Crystal record: IrCuZnSn (I-4m2)

This crystal was derived from IrCuZnGa (I-4m2) by replacing Ga by Sn.

Method
We optimised the atoms and lattice with plane-wave r2SCAN in our DFT code, keeping the symmetry. For comparison we relaxed it with the hybrid HSE06 (our DFT code), PBEsol (our DFT code) and the machine-learned potential PET-OMAD-S.

Computing times, on virtual CPUs of a shared AMD EPYC server
Method | k-points | One run
r2SCAN (our DFT code) | 14×14×14 | 1.7 min on 1 CPU
PBEsol (our DFT code) | 14×14×14 | 61 s on 1 CPU
r2SCAN+SOC (our DFT code) | 14×14×14 | 1.9 min on 2 CPUs
HSE06 (our DFT code) | 11×11×11 | 51 s on 8 CPUs
PET-OMAD-S | n/a | under 1 s on 1 CPU
One run is the wall time to compute the 4-atom cell from scratch, at fixed geometry with those k-points, plus any analysis of its bands, orbitals and charges, which differs between methods.

The Fermi velocity is from interpolated bands, which at times puts it 10 to 20% too low. HSE06 tends to make a metal's bands too wide and its moments too large, so a GGA is often nearer to measurement. The density of states is a broadened average over interpolated bands, and can be 20% or more from the value at the Fermi level itself.

Properties
Property | r2SCAN | HSE06 | PBEsol | PET-OMAD-S
Formation energy (eV/atom) | −0.081 | −0.172 | −0.086 | −0.107
Volume per atom (Å³) | 14.96 | 15.06 | 14.77 | 14.72
Bulk modulus (GPa) | n/a | 162 | 171 | 162
Density of states at E_F (states/eV per atom) | 0.37 | 0.31 | 0.39 | n/a
Shear modulus (GPa) | n/a | 65 | 60 | 46
Debye temperature from elasticity (K) | n/a | 312 | 301 | 263
Highest phonon at Γ (cm⁻¹) | 195 | 196 | 197 | 193
Mean Fermi velocity (10⁵ m/s) | 4.9 | 5.9 | 4.6 | n/a

It has no band gap in r2SCAN. It has none in HSE06 either. Local-orbital PBEsol in the program CP2K disagrees on the formation energy, giving 0.048 eV/atom.

Stability
At 0 K, r2SCAN finds no imaginary vibration at the zone centre.

Structure
data_IrCuZnSn
_symmetry_space_group_name_H-M 'I-4m2'
_symmetry_Int_Tables_number 119
_cell_length_a 3.949
_cell_length_b 3.949
_cell_length_c 7.677
_cell_angle_alpha 90
_cell_angle_beta 90
_cell_angle_gamma 90
loop_
_atom_site_label
_atom_site_fract_x
_atom_site_fract_y
_atom_site_fract_z
Cu1 0 0 0.5
Zn1 0.5 0 0.25
Sn1 0 0.5 0.25
Ir1 0 0 0